Relaxed structures: Ca2MgZn3O6

Biaxial strain was applied to Ca2MgZn3O6 in the (0001) plane. Positive strain is tensile. Indices refer to the conventional cell of the ordered crystal (R3). The atoms and the rest of the lattice relaxed, so that the only stress is the imposed one.

Ca2MgZn3O6 (R3), -1% biaxial strain in the (0001) plane, relaxed in PBE (GPAW):
{"group": "R3", "cell": {"a": 5.951, "c": 16.205}, "sites": [["Ca", "3a", 0, 0, 0.3578], ["Ca", "3a", 0, 0, 0.6534], ["Mg", "3a", 0, 0, 0.0012], ["O", "3a", 0, 0, 0.2116], ["O", "3a", 0, 0, 0.513], ["O", "3a", 0, 0, 0.8755], ["O", "9b", 0.0433, 0.3505, 0.7105], ["Zn", "9b", 0.0269, 0.3384, 0.8318]]}

Ca2MgZn3O6 (R3), -2% biaxial strain in the (0001) plane, relaxed in PBE (GPAW):
{"group": "R3", "cell": {"a": 5.891, "c": 16.356}, "sites": [["Ca", "3a", 0, 0, 0.3582], ["Ca", "3a", 0, 0, 0.6511], ["Mg", "3a", 0, 0, 0.0011], ["O", "3a", 0, 0, 0.2128], ["O", "3a", 0, 0, 0.512], ["O", "3a", 0, 0, 0.8769], ["O", "9b", 0.0447, 0.3484, 0.7112], ["Zn", "9b", 0.0275, 0.3379, 0.8312]]}

Ca2MgZn3O6 (R3), -3% biaxial strain in the (0001) plane, relaxed in PBE (GPAW):
{"group": "R3", "cell": {"a": 5.831, "c": 16.497}, "sites": [["Ca", "3a", 0, 0, 0.6844], ["Ca", "3a", 0, 0, 0.9747], ["Mg", "3a", 0, 0, 0.3323], ["O", "3a", 0, 0, 0.1194], ["O", "3a", 0, 0, 0.4551], ["O", "3a", 0, 0, 0.8224], ["O", "9b", 0.0128, 0.3796, 0.9547], ["Zn", "9b", 0.0042, 0.3617, 0.836]]}

Ca2MgZn3O6 (R3), -3% biaxial strain in the (0001) plane, other dimensions held, relaxed in PBE (GPAW):
{"group": "R3", "cell": {"a": 5.831, "c": 16.044}, "sites": [["Ca", "3a", 0, 0, 0.6828], ["Ca", "3a", 0, 0, 0.975], ["Mg", "3a", 0, 0, 0.3326], ["O", "3a", 0, 0, 0.1198], ["O", "3a", 0, 0, 0.4568], ["O", "3a", 0, 0, 0.8222], ["O", "9b", 0.0149, 0.3789, 0.9557], ["Zn", "9b", 0.0047, 0.3608, 0.8347]]}
